Relaxed structures: Sr4Rh2Au2CN

In Sr4Rh2Au2CN, every Sr atom was replaced by Ca, Ba or Pb. Each began in the structure of Sr4Rh2Au2CN, and the atoms and the lattice relaxed within its symmetry.

Sr4Rh2Au2CN (I4/mmm), relaxed in WC (SIESTA):
{"group": "I4/mmm", "cell": {"a": 7.546, "c": 7.648}, "sites": [["Au", "4d", 0, 0.5, 0.25], ["C", "2a", 0, 0, 0], ["N", "2b", 0, 0, 0.5], ["Rh", "4e", 0, 0, 0.2441], ["Sr", "8h", 0.2466, 0.2466, 0.5]]}

Ca4Rh2Au2CN (I4/mmm), relaxed in PBEsol (our DFT code):
{"group": "I4/mmm", "cell": {"a": 7.037, "c": 7.579}, "sites": [["Au", "4d", 0, 0.5, 0.25], ["C", "2a", 0, 0, 0], ["Ca", "8h", 0.2452, 0.2452, 0.5], ["N", "2b", 0, 0, 0.5], ["Rh", "4e", 0, 0, 0.2422]]}

Ca4Rh2Au2CN (I4/mmm), relaxed in WC (SIESTA):
{"group": "I4/mmm", "cell": {"a": 7.038, "c": 7.626}, "sites": [["Au", "4d", 0, 0.5, 0.25], ["C", "2a", 0, 0, 0], ["Ca", "8h", 0.2454, 0.2454, 0.5], ["N", "2b", 0, 0, 0.5], ["Rh", "4e", 0, 0, 0.2428]]}

Ba4Rh2Au2CN (I4/mmm), relaxed in PBEsol (our DFT code):
{"group": "I4/mmm", "cell": {"a": 8.003, "c": 7.633}, "sites": [["Au", "4d", 0, 0.5, 0.25], ["Ba", "8h", 0.2468, 0.2468, 0], ["C", "2b", 0, 0, 0.5], ["N", "2a", 0, 0, 0], ["Rh", "4e", 0, 0, 0.2564]]}

Ba4Rh2Au2CN (I4/mmm), relaxed in WC (SIESTA):
{"group": "I4/mmm", "cell": {"a": 8.008, "c": 7.677}, "sites": [["Au", "4d", 0, 0.5, 0.25], ["Ba", "8h", 0.247, 0.247, 0], ["C", "2b", 0, 0, 0.5], ["N", "2a", 0, 0, 0], ["Rh", "4e", 0, 0, 0.2558]]}

Pb4Rh2Au2CN (I4/mmm), unstable to distortion according to a learned potential, relaxed in PBEsol (our DFT code):
{"group": "I4/mmm", "cell": {"a": 7.283, "c": 7.6}, "sites": [["Au", "4d", 0, 0.5, 0.25], ["C", "2a", 0, 0, 0], ["N", "2b", 0, 0, 0.5], ["Pb", "8h", 0.2447, 0.2447, 0.5], ["Rh", "4e", 0, 0, 0.239]]}

Pb4Rh2Au2CN (I4/mmm), unstable to distortion according to a learned potential, relaxed in HSE06 (our DFT code):
{"group": "I4/mmm", "cell": {"a": 7.387, "c": 7.631}, "sites": [["Au", "4d", 0, 0.5, 0.25], ["C", "2a", 0, 0, 0], ["N", "2b", 0, 0, 0.5], ["Pb", "8h", 0.2407, 0.2407, 0.5], ["Rh", "4e", 0, 0, 0.2341]]}

Pb4Rh2Au2CN (I4/mmm), unstable to distortion according to a learned potential, relaxed in WC (SIESTA):
{"group": "I4/mmm", "cell": {"a": 7.315, "c": 7.632}, "sites": [["Au", "4d", 0, 0.5, 0.25], ["C", "2a", 0, 0, 0], ["N", "2b", 0, 0, 0.5], ["Pb", "8h", 0.2458, 0.2458, 0.5], ["Rh", "4e", 0, 0, 0.2404]]}

Ca4Rh2Au2CN (I4/mmm), held on the lattice of Sr4Rh2Au2CN, relaxed in r2SCAN (our DFT code):
{"group": "I4/mmm", "cell": {"a": 7.644, "c": 7.66}, "sites": [["Au", "4d", 0, 0.5, 0.25], ["C", "2a", 0, 0, 0], ["Ca", "8h", 0.2453, 0.2453, 0.5], ["N", "2b", 0, 0, 0.5], ["Rh", "4e", 0, 0, 0.2421]]}

Ca4Rh2Au2CN (I4/mmm), held on the lattice of Sr4Rh2Au2CN, relaxed in PBEsol (our DFT code):
{"group": "I4/mmm", "cell": {"a": 7.549, "c": 7.604}, "sites": [["Au", "4d", 0, 0.5, 0.25], ["C", "2a", 0, 0, 0], ["Ca", "8h", 0.2459, 0.2459, 0.5], ["N", "2b", 0, 0, 0.5], ["Rh", "4e", 0, 0, 0.2437]]}

Ca4Rh2Au2CN (I4/mmm), held on the lattice of Sr4Rh2Au2CN, relaxed in WC (SIESTA):
{"group": "I4/mmm", "cell": {"a": 7.546, "c": 7.648}, "sites": [["Au", "4d", 0, 0.5, 0.25], ["C", "2a", 0, 0, 0], ["Ca", "8h", 0.2461, 0.2461, 0.5], ["N", "2b", 0, 0, 0.5], ["Rh", "4e", 0, 0, 0.2442]]}
